Relaxed structures: Ba2Pd3Ga4Sn

In Ba2Pd3Ga4Sn, one Ba atom in 6 was replaced by K, Sr or La. All runs used one cell of 30 atoms, in which the atoms and the lattice relaxed.

K substituting for Ba in Ba2Pd3Ga4Sn (C222), 1 in 6, relaxed in PBEsol:
30
Lattice="4.3975 4.3885 0 -8.949 4.5425 0 0 0 10.8447" pbc="T T T"
Sn -2.416 2.418 0.009
Sn -6.585 6.565 0.009
Ga 2.173 4.414 1.36
Ga -6.606 4.463 1.708
Ga -2.394 4.519 1.708
K -0.026 2.22 2.615
Ba -0.034 6.578 2.873
Ba -4.569 6.793 2.873
Pd 2.173 4.414 3.952
Pd -2.223 4.409 4.256
Pd -6.777 4.573 4.256
Ga -0.113 0.139 5.413
Ga -2.107 2.132 5.419
Ga 2.055 2.308 5.419
Ga 0.061 4.301 5.413
Ga -4.5 4.491 5.417
Ga -2.301 6.685 5.412
Pd -0.016 6.603 6.576
Pd -4.587 6.768 6.576
Pd -0.026 2.22 6.934
Ba -2.2 4.432 7.968
Ba -6.8 4.551 7.968
Ba 2.173 4.414 8.217
Ga -4.525 2.4 9.141
Ga -4.476 6.583 9.141
Ga -0.026 2.22 9.524
Pd -4.5 4.491 10.842
Pd -0.196 4.601 10.837
Sn -2.301 6.685 10.838
Pd -4.407 8.77 10.837

K substituting for Ba in Ba2Pd3Ga4Sn (C222), 1 in 6, relaxed in r2SCAN:
30
Lattice="4.4799 4.4784 0 -9.0236 4.5422 0 0 0 10.9122" pbc="T T T"
Sn -2.38 2.393 0.019
Sn -6.665 6.649 0.019
Sn -2.282 6.76 -0.001
Ga 2.229 4.489 1.406
Ga -6.669 4.497 1.678
Ga -2.376 4.544 1.678
K -0.011 2.25 2.659
Ba 0.001 6.678 2.872
Ba -4.566 6.842 2.872
Pd 2.229 4.489 4.021
Pd -2.23 4.462 4.275
Pd -6.815 4.58 4.275
Ga -0.099 0.13 5.442
Ga -2.124 2.16 5.444
Ga 2.102 2.339 5.444
Ga 0.077 4.369 5.442
Ga -2.282 6.76 5.443
Ga -4.522 4.521 5.451
Pd 0.021 6.7 6.621
Pd -4.586 6.82 6.621
Pd -0.011 2.25 6.923
Ba -2.211 4.487 8.038
Ba -6.834 4.555 8.038
Ba 2.229 4.489 8.242
Ga -4.544 2.381 9.251
Ga -4.501 6.661 9.251
Ga -0.011 2.25 9.543
Pd -4.522 4.521 10.908
Pd -0.148 4.632 10.904
Pd -4.417 8.888 10.904

Sr substituting for Ba in Ba2Pd3Ga4Sn (C222), 1 in 6, relaxed in PBEsol:
30
Lattice="4.396 4.392 0 -8.9235 4.5237 0 0 0 10.8283" pbc="T T T"
Sn -2.437 2.417 0.012
Pd -4.484 4.48 0.001
Pd -0.192 4.579 0.038
Sn -6.531 6.543 0.012
Pd -4.379 8.772 0.038
Ga 2.176 4.414 1.346
Ga -6.596 4.447 1.716
Ga -2.372 4.512 1.716
Sr -0.022 2.218 2.593
Ba -0.019 6.575 2.886
Ba -4.552 6.777 2.886
Pd 2.176 4.414 3.898
Pd -2.188 4.387 4.247
Pd -6.779 4.573 4.247
Ga -0.133 0.163 5.395
Ga -2.076 2.111 5.391
Ga 2.032 2.325 5.391
Ga 0.089 4.273 5.395
Ga -4.484 4.48 5.413
Ga -2.286 6.676 5.411
Pd 0.012 6.579 6.543
Pd -4.583 6.772 6.543
Pd -0.022 2.218 6.959
Ba -2.174 4.41 7.947
Ba -6.794 4.55 7.947
Ba 2.176 4.414 8.216
Ga -4.527 2.404 9.104
Ga -4.44 6.556 9.104
Ga -0.022 2.218 9.549
Sn -2.286 6.676 10.826

Sr substituting for Ba in Ba2Pd3Ga4Sn (C222), 1 in 6, relaxed in r2SCAN:
30
Lattice="4.4787 4.4749 0 -9.0012 4.5188 0 0 0 10.9084" pbc="T T T"
Sn -2.403 2.387 0.019
Pd -4.508 4.504 -0.001
Pd -0.137 4.603 0.042
Sn -6.613 6.622 0.019
Sn -2.269 6.742 0.001
Pd -4.4 8.881 0.042
Ga 2.232 4.482 1.407
Ga -6.671 4.476 1.686
Ga -2.345 4.533 1.686
Sr -0.007 2.245 2.644
Ba 0.015 6.669 2.89
Ba -4.552 6.814 2.89
Pd 2.232 4.482 3.981
Pd -2.196 4.435 4.264
Pd -6.82 4.574 4.264
Ga -0.114 0.158 5.428
Ga -2.09 2.141 5.421
Ga 2.075 2.348 5.421
Ga 0.099 4.332 5.428
Ga -2.269 6.742 5.447
Ga -4.508 4.504 5.453
Pd 0.05 6.666 6.593
Pd -4.587 6.817 6.593
Pd -0.007 2.245 6.964
Ba -6.829 4.546 8.024
Ba -2.187 4.463 8.024
Ba 2.232 4.482 8.243
Ga -4.547 2.384 9.224
Ga -4.469 6.625 9.224
Ga -0.007 2.245 9.581

La substituting for Ba in Ba2Pd3Ga4Sn (C222), 1 in 6, relaxed in PBEsol:
30
Lattice="4.4047 4.402 0 -8.8961 4.4889 0 0 0 10.8221" pbc="T T T"
Sn -2.196 2.203 0.023
Sn 2.167 2.228 0.023
Pd -4.463 4.46 0.013
Sn -2.26 6.661 0.016
Pd -0.061 0.074 0.058
Pd 0.032 4.357 0.058
Ga -2.14 4.422 1.581
Ga 2.188 4.417 1.642
Ga -6.785 4.498 1.581
La -0.014 2.215 2.821
Ba -4.44 2.275 2.787
Ba -4.485 6.645 2.787
Pd -2.224 4.433 4.11
Pd 2.188 4.417 4.122
Pd -6.701 4.487 4.11
Ga -0.001 0.035 5.362
Ga -2.197 2.229 5.368
Ga 2.168 2.202 5.368
Ga -0.027 4.396 5.362
Ga -4.463 4.46 5.404
Ga -2.26 6.661 5.401
Pd -0.014 2.215 6.696
Pd -0.02 6.613 6.663
Pd -4.5 6.709 6.663
Ba -2.273 4.446 8.034
Ba 2.188 4.417 8.003
Ba -6.652 4.474 8.034
Ga -0.014 2.215 9.233
Ga -0.036 6.582 9.27
Ga -4.485 6.74 9.27

La substituting for Ba in Ba2Pd3Ga4Sn (C222), 1 in 6, relaxed in r2SCAN:
30
Lattice="4.4609 4.4563 0 -8.999 4.5336 0 0 0 10.9103" pbc="T T T"
Sn -2.231 2.227 0.027
Sn 2.205 2.255 0.027
Pd -4.512 4.508 0.004
Sn -2.282 6.736 0.017
Pd -0.07 0.079 0.07
Pd 0.044 4.403 0.07
Ga -6.874 4.544 1.584
Ga -2.151 4.471 1.584
Ga 2.218 4.469 1.652
La -0.013 2.241 2.828
Ba -4.487 2.295 2.814
Ba -4.537 6.721 2.814
Pd -6.78 4.534 4.152
Pd -2.244 4.481 4.152
Pd 2.218 4.469 4.165
Ga -0.002 0.064 5.399
Ga 2.169 2.229 5.406
Ga -2.195 2.253 5.406
Ga -0.024 4.418 5.399
Ga -4.512 4.508 5.446
Ga -2.282 6.736 5.441
Pd -0.005 6.678 6.679
Pd -4.559 6.794 6.679
Pd -0.013 2.241 6.772
Ba -6.726 4.519 8.099
Ba -2.299 4.497 8.099
Ba 2.218 4.469 8.074
Ga -0.013 2.241 9.346
Ga -0.033 6.656 9.359
Ga -4.531 6.816 9.359
